Relaxed structures: Ge3Si6C

One point defect at a time was put into Ge3Si6C: Si vacancy (site 5 of 6); H interstitial. The perfect cell has 30 atoms. Its lattice was held, and the atoms relaxed.

A neutral Si vacancy (site 5 of 6) in Ge3Si6C (Cm), 30-atom cell, relaxed in PBEsol (GPAW):
29
Lattice="6.2361 -5.6279 -0.0031 6.2361 5.6279 -0.0031 -4.5394 0 8.0323" pbc="T T T"
Si 8.503 -1.843 0.429
Si 2.307 0 0.409
Si 8.503 1.843 0.429
Ge 4.729 0 0.931
Ge 4.583 -3.695 1.102
Ge 4.583 3.695 1.102
C 5.095 -1.816 1.999
C 5.095 1.816 1.999
C 11.222 0 2.056
Ge 7.074 -1.82 2.378
Ge 0.768 0 2.369
Ge 7.074 1.82 2.378
Si 1.663 -1.873 3.545
Si 1.663 1.873 3.545
Ge 4.092 -1.524 3.728
Ge 4.092 1.524 3.728
Si 7.66 0 3.796
Ge 10.204 0 3.832
Si 4.593 -3.6 5.108
Si 4.593 3.6 5.108
Si 0.646 -1.889 5.663
Si 0.646 1.889 5.663
Si 6.342 0 5.895
Si 1.459 0 6.802
Si 1.117 -3.782 6.958
Si 3.926 0 7.009
Si 1.117 3.782 6.958
Si 3.461 -3.745 7.165
Si 3.461 3.745 7.165

A neutral H interstitial in Ge3Si6C (Cm), 30-atom cell, spin-polarized, relaxed in PBEsol (GPAW):
31
Lattice="6.2361 -5.6279 -0.0031 6.2361 5.6279 -0.0031 -4.5394 0 8.0323" pbc="T T T"
Si 8.509 -1.867 0.419
Si 2.243 0.038 0.489
Si 8.539 1.831 0.462
Ge 4.54 0.559 0.907
Ge 4.629 -4.002 1.114
Ge 4.613 3.837 1.08
H 4.763 -1.575 1.394
C 5.081 2.098 2.036
C 5.117 -2.339 2.124
C 5.092 5.548 2.078
Ge 7.078 -1.959 2.347
Ge 7.066 1.898 2.375
Ge 0.847 -0.039 2.45
Si 7.819 -0.036 3.544
Si 1.696 1.863 3.591
Si 1.667 -1.912 3.657
Ge 4.073 -1.984 3.798
Ge 10.249 -0.031 3.778
Ge 4.093 1.877 3.781
Si 4.646 -0.049 5.067
Si 4.599 -3.815 5.18
Si 4.579 3.746 5.156
Si 0.59 -1.867 5.747
Si 6.89 -0.02 5.679
Si 0.644 1.913 5.671
Si 1.19 0.055 6.928
Si 1.132 -3.777 6.967
Si 1.217 3.76 6.982
Si 3.501 0.003 7.135
Si 3.449 -3.753 7.199
Si 3.548 3.748 7.245
